Relaxed structures: PtCoO2

The amount of Cu in PtCoO2 was varied, by putting it in place of one Co atom in cells of 28 and 16 atoms. In each cell the atoms and the lattice relaxed.

Cu substituting for Co in PtCoO2 (R-3m), 14.3% Cu, spin-polarized, relaxed in PBE (VASP):
{"group": "R-3", "cell": {"a": 7.574, "c": 17.981}, "sites": [["Co", "18f", 0.0464, 0.2363, 0.1666], ["Cu", "3b", 0, 0, 0.5], ["O", "6c", 0, 0, 0.1121], ["O", "18f", 0.047, 0.2376, 0.779], ["O", "18f", 0.0492, 0.2484, 0.5557], ["Pt", "3a", 0, 0, 0], ["Pt", "18f", 0.047, 0.2419, 0.6668]]}

Cu substituting for Co in PtCoO2 (R-3m), 25% Cu, spin-polarized, relaxed in PBE (VASP):
{"group": "R-3m", "cell": {"a": 5.746, "c": 18.007}, "sites": [["Co", "9e", 0, 0.5, 0], ["Cu", "3a", 0, 0, 0], ["O", "6c", 0, 0, 0.3878], ["O", "18h", 0.0139, 0.507, 0.389], ["Pt", "3b", 0, 0, 0.5], ["Pt", "9d", 0, 0.5, 0.5]]}
